Relaxed structures: GaAlBAs3

One point defect at a time was put into GaAlBAs3: Ga vacancy; Al-on-Ga antisite; As vacancy (next to 2 Al and 2 Ga). The perfect cell has 54 atoms. Its lattice was held, and the atoms relaxed.

A neutral Ga vacancy in GaAlBAs3 (Imm2), 54-atom cell, relaxed in r2SCAN:
{"group": "Imm2", "cell": {"a": 11.303, "b": 11.352, "c": 16.512}, "sites": [["Al", "2b", 0, 0.5, 0.3296], ["Al", "4c", 0.1633, 0, 0.8302], ["Al", "4d", 0, 0.1659, 0.3272], ["Al", "8e", 0.1656, 0.3386, 0.8264], ["As", "2a", 0, 0, 0.095], ["As", "2a", 0, 0, 0.4178], ["As", "2a", 0, 0, 0.7348], ["As", "4c", 0.1412, 0.5, 0.9193], ["As", "4c", 0.1673, 0.5, 0.5962], ["As", "4c", 0.1691, 0.5, 0.2392], ["As", "4d", 0, 0.3316, 0.7324], ["As", "4d", 0, 0.3319, 0.4181], ["As", "4d", 0, 0.3545, 0.0996], ["As", "8e", 0.1653, 0.166, 0.2338], ["As", "8e", 0.1658, 0.1706, 0.9167], ["As", "8e", 0.1687, 0.1641, 0.5972], ["B", "2b", 0, 0.5, 0.6645], ["B", "4c", 0.1655, 0, 0.1646], ["B", "4d", 0, 0.1642, 0.6647], ["B", "8e", 0.166, 0.3382, 0.1673], ["Ga", "4c", 0.1793, 0, 0.5039], ["Ga", "4d", 0, 0.1806, 0.0077], ["Ga", "8e", 0.1682, 0.3316, 0.5073]]}

A neutral Ga vacancy in GaAlBAs3 (Imm2), 54-atom cell, relaxed in PBEsol:
{"group": "Imm2", "cell": {"a": 11.261, "b": 11.313, "c": 16.498}, "sites": [["Al", "2b", 0, 0.5, 0.9956], ["Al", "4c", 0.1632, 0, 0.4968], ["Al", "4d", 0, 0.1657, 0.9934], ["Al", "8e", 0.1655, 0.3411, 0.4934], ["As", "2a", 0, 0, 0.0849], ["As", "2a", 0, 0, 0.4005], ["As", "2a", 0, 0, 0.7618], ["As", "4c", 0.1344, 0.5, 0.5894], ["As", "4c", 0.1672, 0.5, 0.2634], ["As", "4c", 0.1694, 0.5, 0.9047], ["As", "4d", 0, 0.3319, 0.3982], ["As", "4d", 0, 0.3319, 0.0848], ["As", "4d", 0, 0.3564, 0.7659], ["As", "8e", 0.1656, 0.1715, 0.5832], ["As", "8e", 0.1656, 0.1658, 0.8994], ["As", "8e", 0.1685, 0.164, 0.2645], ["B", "2b", 0, 0.5, 0.331], ["B", "4c", 0.1655, 0, 0.8309], ["B", "4d", 0, 0.1641, 0.3313], ["B", "8e", 0.1663, 0.3377, 0.8338], ["Ga", "4c", 0.1804, 0, 0.1705], ["Ga", "4d", 0, 0.1813, 0.6751], ["Ga", "8e", 0.1684, 0.3316, 0.1741]]}

A neutral Al-on-Ga antisite in GaAlBAs3 (Imm2), 54-atom cell, relaxed in r2SCAN:
{"group": "Imm2", "cell": {"a": 11.303, "b": 11.352, "c": 16.512}, "sites": [["Al", "2b", 0, 0.5, 0.0059], ["Al", "2b", 0, 0.5, 0.3273], ["Al", "4c", 0.1666, 0, 0.8274], ["Al", "4d", 0, 0.1667, 0.3273], ["Al", "8e", 0.1668, 0.3331, 0.827], ["As", "2a", 0, 0, 0.0974], ["As", "2a", 0, 0, 0.4172], ["As", "2a", 0, 0, 0.7351], ["As", "4c", 0.1667, 0.5, 0.5975], ["As", "4c", 0.1668, 0.5, 0.2352], ["As", "4c", 0.1669, 0.5, 0.9165], ["As", "4d", 0, 0.3333, 0.735], ["As", "4d", 0, 0.3333, 0.4171], ["As", "4d", 0, 0.3342, 0.0976], ["As", "8e", 0.1666, 0.1668, 0.9171], ["As", "8e", 0.1666, 0.1668, 0.235], ["As", "8e", 0.1667, 0.1667, 0.5976], ["B", "2b", 0, 0.5, 0.666], ["B", "4c", 0.1666, 0, 0.1661], ["B", "4d", 0, 0.1666, 0.6661], ["B", "8e", 0.1666, 0.3332, 0.1663], ["Ga", "4c", 0.1667, 0, 0.5072], ["Ga", "4d", 0, 0.1671, 0.0075], ["Ga", "8e", 0.1667, 0.3333, 0.5072]]}

A neutral Al-on-Ga antisite in GaAlBAs3 (Imm2), 54-atom cell, relaxed in PBEsol:
{"group": "Imm2", "cell": {"a": 11.261, "b": 11.313, "c": 16.498}, "sites": [["Al", "2b", 0, 0.5, 0.6728], ["Al", "2b", 0, 0.5, 0.9937], ["Al", "4c", 0.1665, 0, 0.4937], ["Al", "4d", 0, 0.1666, 0.9937], ["Al", "8e", 0.1668, 0.333, 0.4933], ["As", "2a", 0, 0, 0.0842], ["As", "2a", 0, 0, 0.4007], ["As", "2a", 0, 0, 0.7648], ["As", "4c", 0.1667, 0.5, 0.2649], ["As", "4c", 0.1668, 0.5, 0.9009], ["As", "4c", 0.1671, 0.5, 0.5831], ["As", "4d", 0, 0.3333, 0.4006], ["As", "4d", 0, 0.3333, 0.084], ["As", "4d", 0, 0.3342, 0.7652], ["As", "8e", 0.1665, 0.1668, 0.584], ["As", "8e", 0.1666, 0.1668, 0.9007], ["As", "8e", 0.1668, 0.1667, 0.265], ["B", "2b", 0, 0.5, 0.3326], ["B", "4c", 0.1666, 0, 0.8327], ["B", "4d", 0, 0.1666, 0.3327], ["B", "8e", 0.1666, 0.3332, 0.8329], ["Ga", "4c", 0.1668, 0, 0.1743], ["Ga", "4d", 0, 0.1672, 0.6746], ["Ga", "8e", 0.1667, 0.3333, 0.1743]]}

A neutral As vacancy (next to 2 Al and 2 Ga) in GaAlBAs3 (Imm2), 54-atom cell, relaxed in r2SCAN:
{"group": "Imm2", "cell": {"a": 11.303, "b": 11.352, "c": 16.512}, "sites": [["Al", "2a", 0, 0, 0.9962], ["Al", "4c", 0.1676, 0.5, 0.4954], ["Al", "4d", 0, 0.3749, 0.9914], ["Al", "8e", 0.1712, 0.1613, 0.4953], ["As", "2b", 0, 0.5, 0.4047], ["As", "2b", 0, 0.5, 0.7611], ["As", "4c", 0.1623, 0, 0.2604], ["As", "4c", 0.1658, 0, 0.9023], ["As", "4c", 0.1888, 0, 0.5905], ["As", "4d", 0, 0.1616, 0.4059], ["As", "4d", 0, 0.1658, 0.7634], ["As", "4d", 0, 0.1869, 0.0768], ["As", "8e", 0.1629, 0.3332, 0.2667], ["As", "8e", 0.1663, 0.3365, 0.8991], ["As", "8e", 0.1687, 0.3311, 0.5836], ["B", "2a", 0, 0, 0.3329], ["B", "4c", 0.1702, 0.5, 0.8284], ["B", "4d", 0, 0.3287, 0.3376], ["B", "8e", 0.1655, 0.1651, 0.8327], ["Ga", "2a", 0, 0, 0.6709], ["Ga", "4c", 0.1212, 0.5, 0.1765], ["Ga", "4d", 0, 0.3323, 0.672], ["Ga", "8e", 0.1617, 0.1706, 0.1723]]}

A neutral As vacancy (next to 2 Al and 2 Ga) in GaAlBAs3 (Imm2), 54-atom cell, relaxed in PBEsol:
{"group": "Imm2", "cell": {"a": 11.261, "b": 11.313, "c": 16.498}, "sites": [["Al", "2a", 0, 0, 0.33], ["Al", "4c", 0.168, 0.5, 0.8286], ["Al", "4d", 0, 0.3781, 0.3254], ["Al", "8e", 0.1721, 0.1606, 0.828], ["As", "2b", 0, 0.5, 0.0951], ["As", "2b", 0, 0.5, 0.7374], ["As", "4c", 0.1622, 0, 0.5945], ["As", "4c", 0.1655, 0, 0.2347], ["As", "4c", 0.1911, 0, 0.9247], ["As", "4d", 0, 0.1615, 0.7387], ["As", "4d", 0, 0.1655, 0.0974], ["As", "4d", 0, 0.1887, 0.4097], ["As", "8e", 0.1632, 0.3341, 0.6009], ["As", "8e", 0.1652, 0.3358, 0.2314], ["As", "8e", 0.1694, 0.3306, 0.9172], ["B", "2a", 0, 0, 0.6664], ["B", "4c", 0.1698, 0.5, 0.1616], ["B", "4d", 0, 0.329, 0.6712], ["B", "8e", 0.1657, 0.1652, 0.1658], ["Ga", "2a", 0, 0, 0.0035], ["Ga", "4c", 0.118, 0.5, 0.5094], ["Ga", "4d", 0, 0.3321, 0.0053], ["Ga", "8e", 0.1609, 0.1711, 0.5062]]}
